Relaxed structures: YZrIr2Al

A uniaxial stress strained YZrIr2Al along [001]. Positive strain is tensile. The atoms and the rest of the lattice relaxed, so that the only stress is the imposed one.

YZrIr2Al (I-4m2), relaxed in vdW-DF-cx (VASP):
{"group": "I-4m2", "cell": {"a": 4.098, "c": 11.666}, "sites": [["Al", "2d", 0, 0.5, 0.75], ["Ir", "4e", 0, 0, 0.3897], ["Y", "2a", 0, 0, 0], ["Zr", "2c", 0, 0.5, 0.25]]}

YZrIr2Al (I-4m2), relaxed in r2SCAN+SOC (our DFT code):
{"group": "I-4m2", "cell": {"a": 4.129, "c": 11.656}, "sites": [["Al", "2d", 0, 0.5, 0.75], ["Ir", "4e", 0, 0, 0.39], ["Y", "2a", 0, 0, 0], ["Zr", "2c", 0, 0.5, 0.25]]}

YZrIr2Al (I-4m2), relaxed in mBEEF (VASP):
{"group": "I-4m2", "cell": {"a": 4.117, "c": 11.523}, "sites": [["Al", "2d", 0, 0.5, 0.75], ["Ir", "4e", 0, 0, 0.3897], ["Y", "2a", 0, 0, 0], ["Zr", "2c", 0, 0.5, 0.25]]}

YZrIr2Al (I-4m2), relaxed in HSEsol+SOC (our DFT code):
{"group": "I-4m2", "cell": {"a": 4.075, "c": 11.651}, "sites": [["Al", "2d", 0, 0.5, 0.75], ["Ir", "4e", 0, 0, 0.3903], ["Y", "2a", 0, 0, 0], ["Zr", "2c", 0, 0.5, 0.25]]}

YZrIr2Al (I-4m2), relaxed in LDA (SIESTA):
{"group": "I-4m2", "cell": {"a": 4.054, "c": 11.562}, "sites": [["Al", "2d", 0, 0.5, 0.75], ["Ir", "4e", 0, 0, 0.3897], ["Y", "2a", 0, 0, 0], ["Zr", "2c", 0, 0.5, 0.25]]}

YZrIr2Al (I-4m2), -2.4% uniaxial strain along [001], relaxed in r2SCAN (our DFT code):
{"group": "I-4m2", "cell": {"a": 4.173, "c": 11.375}, "sites": [["Al", "2d", 0, 0.5, 0.75], ["Ir", "4e", 0, 0, 0.3887], ["Y", "2a", 0, 0, 0], ["Zr", "2c", 0, 0.5, 0.25]]}

YZrIr2Al (I-4m2), -2.4% uniaxial strain along [001], relaxed in PBEsol (our DFT code):
{"group": "I-4m2", "cell": {"a": 4.139, "c": 11.324}, "sites": [["Al", "2d", 0, 0.5, 0.75], ["Ir", "4e", 0, 0, 0.3889], ["Y", "2a", 0, 0, 0], ["Zr", "2c", 0, 0.5, 0.25]]}

YZrIr2Al (I-4m2), -2.4% uniaxial strain along [001], relaxed in vdW-DF-cx (VASP):
{"group": "I-4m2", "cell": {"a": 4.141, "c": 11.386}, "sites": [["Al", "2d", 0, 0.5, 0.75], ["Ir", "4e", 0, 0, 0.389], ["Y", "2a", 0, 0, 0], ["Zr", "2c", 0, 0.5, 0.25]]}

YZrIr2Al (I-4m2), -2.4% uniaxial strain along [001], relaxed in r2SCAN+SOC (our DFT code):
{"group": "I-4m2", "cell": {"a": 4.172, "c": 11.376}, "sites": [["Al", "2d", 0, 0.5, 0.75], ["Ir", "4e", 0, 0, 0.3893], ["Y", "2a", 0, 0, 0], ["Zr", "2c", 0, 0.5, 0.25]]}

YZrIr2Al (I-4m2), -2.4% uniaxial strain along [001], relaxed in mBEEF (VASP):
{"group": "I-4m2", "cell": {"a": 4.159, "c": 11.246}, "sites": [["Al", "2d", 0, 0.5, 0.75], ["Ir", "4e", 0, 0, 0.389], ["Y", "2a", 0, 0, 0], ["Zr", "2c", 0, 0.5, 0.25]]}

YZrIr2Al (I-4m2), -2.4% uniaxial strain along [001], relaxed in HSE06 (our DFT code):
{"group": "I-4m2", "cell": {"a": 4.149, "c": 11.432}, "sites": [["Al", "2d", 0, 0.5, 0.75], ["Ir", "4e", 0, 0, 0.3887], ["Y", "2a", 0, 0, 0], ["Zr", "2c", 0, 0.5, 0.25]]}

YZrIr2Al (I-4m2), -2.4% uniaxial strain along [001], relaxed in HSEsol+SOC (our DFT code):
{"group": "I-4m2", "cell": {"a": 4.118, "c": 11.37}, "sites": [["Al", "2d", 0, 0.5, 0.75], ["Ir", "4e", 0, 0, 0.3895], ["Y", "2a", 0, 0, 0], ["Zr", "2c", 0, 0.5, 0.25]]}

YZrIr2Al (I-4m2), -1.2% uniaxial strain along [001], relaxed in r2SCAN (our DFT code):
{"group": "I-4m2", "cell": {"a": 4.151, "c": 11.515}, "sites": [["Al", "2d", 0, 0.5, 0.75], ["Ir", "4e", 0, 0, 0.389], ["Y", "2a", 0, 0, 0], ["Zr", "2c", 0, 0.5, 0.25]]}

YZrIr2Al (I-4m2), -1.2% uniaxial strain along [001], relaxed in PBEsol (our DFT code):
{"group": "I-4m2", "cell": {"a": 4.118, "c": 11.463}, "sites": [["Al", "2d", 0, 0.5, 0.75], ["Ir", "4e", 0, 0, 0.3893], ["Y", "2a", 0, 0, 0], ["Zr", "2c", 0, 0.5, 0.25]]}

YZrIr2Al (I-4m2), -1.2% uniaxial strain along [001], relaxed in vdW-DF-cx (VASP):
{"group": "I-4m2", "cell": {"a": 4.119, "c": 11.526}, "sites": [["Al", "2d", 0, 0.5, 0.75], ["Ir", "4e", 0, 0, 0.3894], ["Y", "2a", 0, 0, 0], ["Zr", "2c", 0, 0.5, 0.25]]}

YZrIr2Al (I-4m2), -1.2% uniaxial strain along [001], relaxed in r2SCAN+SOC (our DFT code):
{"group": "I-4m2", "cell": {"a": 4.15, "c": 11.516}, "sites": [["Al", "2d", 0, 0.5, 0.75], ["Ir", "4e", 0, 0, 0.3897], ["Y", "2a", 0, 0, 0], ["Zr", "2c", 0, 0.5, 0.25]]}

YZrIr2Al (I-4m2), -1.2% uniaxial strain along [001], relaxed in mBEEF (VASP):
{"group": "I-4m2", "cell": {"a": 4.137, "c": 11.384}, "sites": [["Al", "2d", 0, 0.5, 0.75], ["Ir", "4e", 0, 0, 0.3894], ["Y", "2a", 0, 0, 0], ["Zr", "2c", 0, 0.5, 0.25]]}

YZrIr2Al (I-4m2), -1.2% uniaxial strain along [001], relaxed in HSE06 (our DFT code):
{"group": "I-4m2", "cell": {"a": 4.128, "c": 11.572}, "sites": [["Al", "2d", 0, 0.5, 0.75], ["Ir", "4e", 0, 0, 0.3891], ["Y", "2a", 0, 0, 0], ["Zr", "2c", 0, 0.5, 0.25]]}

YZrIr2Al (I-4m2), -1.2% uniaxial strain along [001], relaxed in HSEsol+SOC (our DFT code):
{"group": "I-4m2", "cell": {"a": 4.096, "c": 11.51}, "sites": [["Al", "2d", 0, 0.5, 0.75], ["Ir", "4e", 0, 0, 0.39], ["Y", "2a", 0, 0, 0], ["Zr", "2c", 0, 0.5, 0.25]]}

YZrIr2Al (I-4m2), +1.2% uniaxial strain along [001], relaxed in r2SCAN (our DFT code):
{"group": "I-4m2", "cell": {"a": 4.11, "c": 11.795}, "sites": [["Al", "2d", 0, 0.5, 0.75], ["Ir", "4e", 0, 0, 0.3895], ["Y", "2a", 0, 0, 0], ["Zr", "2c", 0, 0.5, 0.25]]}

YZrIr2Al (I-4m2), +1.2% uniaxial strain along [001], relaxed in PBEsol (our DFT code):
{"group": "I-4m2", "cell": {"a": 4.077, "c": 11.741}, "sites": [["Al", "2d", 0, 0.5, 0.75], ["Ir", "4e", 0, 0, 0.3899], ["Y", "2a", 0, 0, 0], ["Zr", "2c", 0, 0.5, 0.25]]}

YZrIr2Al (I-4m2), +1.2% uniaxial strain along [001], relaxed in vdW-DF-cx (VASP):
{"group": "I-4m2", "cell": {"a": 4.078, "c": 11.806}, "sites": [["Al", "2d", 0, 0.5, 0.75], ["Ir", "4e", 0, 0, 0.39], ["Y", "2a", 0, 0, 0], ["Zr", "2c", 0, 0.5, 0.25]]}

YZrIr2Al (I-4m2), +1.2% uniaxial strain along [001], relaxed in r2SCAN+SOC (our DFT code):
{"group": "I-4m2", "cell": {"a": 4.109, "c": 11.796}, "sites": [["Al", "2d", 0, 0.5, 0.75], ["Ir", "4e", 0, 0, 0.3903], ["Y", "2a", 0, 0, 0], ["Zr", "2c", 0, 0.5, 0.25]]}

YZrIr2Al (I-4m2), +1.2% uniaxial strain along [001], relaxed in mBEEF (VASP):
{"group": "I-4m2", "cell": {"a": 4.097, "c": 11.661}, "sites": [["Al", "2d", 0, 0.5, 0.75], ["Ir", "4e", 0, 0, 0.3899], ["Y", "2a", 0, 0, 0], ["Zr", "2c", 0, 0.5, 0.25]]}

YZrIr2Al (I-4m2), +1.2% uniaxial strain along [001], relaxed in HSE06 (our DFT code):
{"group": "I-4m2", "cell": {"a": 4.088, "c": 11.853}, "sites": [["Al", "2d", 0, 0.5, 0.75], ["Ir", "4e", 0, 0, 0.3896], ["Y", "2a", 0, 0, 0], ["Zr", "2c", 0, 0.5, 0.25]]}

YZrIr2Al (I-4m2), +1.2% uniaxial strain along [001], relaxed in HSEsol+SOC (our DFT code):
{"group": "I-4m2", "cell": {"a": 4.055, "c": 11.79}, "sites": [["Al", "2d", 0, 0.5, 0.75], ["Ir", "4e", 0, 0, 0.3906], ["Y", "2a", 0, 0, 0], ["Zr", "2c", 0, 0.5, 0.25]]}

YZrIr2Al (I-4m2), +2.4% uniaxial strain along [001], relaxed in r2SCAN (our DFT code):
{"group": "I-4m2", "cell": {"a": 4.091, "c": 11.935}, "sites": [["Al", "2d", 0, 0.5, 0.75], ["Ir", "4e", 0, 0, 0.3896], ["Y", "2a", 0, 0, 0], ["Zr", "2c", 0, 0.5, 0.25]]}

YZrIr2Al (I-4m2), +2.4% uniaxial strain along [001], relaxed in PBEsol (our DFT code):
{"group": "I-4m2", "cell": {"a": 4.058, "c": 11.881}, "sites": [["Al", "2d", 0, 0.5, 0.75], ["Ir", "4e", 0, 0, 0.3901], ["Y", "2a", 0, 0, 0], ["Zr", "2c", 0, 0.5, 0.25]]}

YZrIr2Al (I-4m2), +2.4% uniaxial strain along [001], relaxed in vdW-DF-cx (VASP):
{"group": "I-4m2", "cell": {"a": 4.059, "c": 11.946}, "sites": [["Al", "2d", 0, 0.5, 0.75], ["Ir", "4e", 0, 0, 0.3901], ["Y", "2a", 0, 0, 0], ["Zr", "2c", 0, 0.5, 0.25]]}

YZrIr2Al (I-4m2), +2.4% uniaxial strain along [001], relaxed in r2SCAN+SOC (our DFT code):
{"group": "I-4m2", "cell": {"a": 4.089, "c": 11.936}, "sites": [["Al", "2d", 0, 0.5, 0.75], ["Ir", "4e", 0, 0, 0.3905], ["Y", "2a", 0, 0, 0], ["Zr", "2c", 0, 0.5, 0.25]]}

YZrIr2Al (I-4m2), +2.4% uniaxial strain along [001], relaxed in mBEEF (VASP):
{"group": "I-4m2", "cell": {"a": 4.078, "c": 11.799}, "sites": [["Al", "2d", 0, 0.5, 0.75], ["Ir", "4e", 0, 0, 0.39], ["Y", "2a", 0, 0, 0], ["Zr", "2c", 0, 0.5, 0.25]]}

YZrIr2Al (I-4m2), +2.4% uniaxial strain along [001], relaxed in HSE06 (our DFT code):
{"group": "I-4m2", "cell": {"a": 4.069, "c": 11.994}, "sites": [["Al", "2d", 0, 0.5, 0.75], ["Ir", "4e", 0, 0, 0.3897], ["Y", "2a", 0, 0, 0], ["Zr", "2c", 0, 0.5, 0.25]]}

YZrIr2Al (I-4m2), +2.4% uniaxial strain along [001], relaxed in HSEsol+SOC (our DFT code):
{"group": "I-4m2", "cell": {"a": 4.037, "c": 11.929}, "sites": [["Al", "2d", 0, 0.5, 0.75], ["Ir", "4e", 0, 0, 0.3907], ["Y", "2a", 0, 0, 0], ["Zr", "2c", 0, 0.5, 0.25]]}

YZrIr2Al (I-4m2), +2.4% uniaxial strain along [001], relaxed in LDA (SIESTA):
{"group": "I-4m2", "cell": {"a": 4.014, "c": 11.839}, "sites": [["Al", "2d", 0, 0.5, 0.75], ["Ir", "4e", 0, 0, 0.3902], ["Y", "2a", 0, 0, 0], ["Zr", "2c", 0, 0.5, 0.25]]}

YZrIr2Al (I-4m2), +2.4% uniaxial strain along [001], other dimensions held, relaxed in r2SCAN (our DFT code):
{"group": "I-4m2", "cell": {"a": 4.13, "c": 11.935}, "sites": [["Al", "2d", 0, 0.5, 0.75], ["Ir", "4e", 0, 0, 0.3893], ["Y", "2a", 0, 0, 0], ["Zr", "2c", 0, 0.5, 0.25]]}

YZrIr2Al (I-4m2), +2.4% uniaxial strain along [001], other dimensions held, relaxed in PBEsol (our DFT code):
{"group": "I-4m2", "cell": {"a": 4.097, "c": 11.881}, "sites": [["Al", "2d", 0, 0.5, 0.75], ["Ir", "4e", 0, 0, 0.3897], ["Y", "2a", 0, 0, 0], ["Zr", "2c", 0, 0.5, 0.25]]}

YZrIr2Al (I-4m2), +2.4% uniaxial strain along [001], other dimensions held, relaxed in vdW-DF-cx (VASP):
{"group": "I-4m2", "cell": {"a": 4.099, "c": 11.946}, "sites": [["Al", "2d", 0, 0.5, 0.75], ["Ir", "4e", 0, 0, 0.3898], ["Y", "2a", 0, 0, 0], ["Zr", "2c", 0, 0.5, 0.25]]}

YZrIr2Al (I-4m2), +2.4% uniaxial strain along [001], other dimensions held, relaxed in r2SCAN+SOC (our DFT code):
{"group": "I-4m2", "cell": {"a": 4.129, "c": 11.936}, "sites": [["Al", "2d", 0, 0.5, 0.75], ["Ir", "4e", 0, 0, 0.3902], ["Y", "2a", 0, 0, 0], ["Zr", "2c", 0, 0.5, 0.25]]}

YZrIr2Al (I-4m2), +2.4% uniaxial strain along [001], other dimensions held, relaxed in mBEEF (VASP):
{"group": "I-4m2", "cell": {"a": 4.117, "c": 11.799}, "sites": [["Al", "2d", 0, 0.5, 0.75], ["Ir", "4e", 0, 0, 0.3897], ["Y", "2a", 0, 0, 0], ["Zr", "2c", 0, 0.5, 0.25]]}

YZrIr2Al (I-4m2), +2.4% uniaxial strain along [001], other dimensions held, relaxed in HSE06 (our DFT code):
{"group": "I-4m2", "cell": {"a": 4.107, "c": 11.994}, "sites": [["Al", "2d", 0, 0.5, 0.75], ["Ir", "4e", 0, 0, 0.3893], ["Y", "2a", 0, 0, 0], ["Zr", "2c", 0, 0.5, 0.25]]}

YZrIr2Al (I-4m2), +2.4% uniaxial strain along [001], other dimensions held, relaxed in HSEsol+SOC (our DFT code):
{"group": "I-4m2", "cell": {"a": 4.075, "c": 11.929}, "sites": [["Al", "2d", 0, 0.5, 0.75], ["Ir", "4e", 0, 0, 0.3905], ["Y", "2a", 0, 0, 0], ["Zr", "2c", 0, 0.5, 0.25]]}
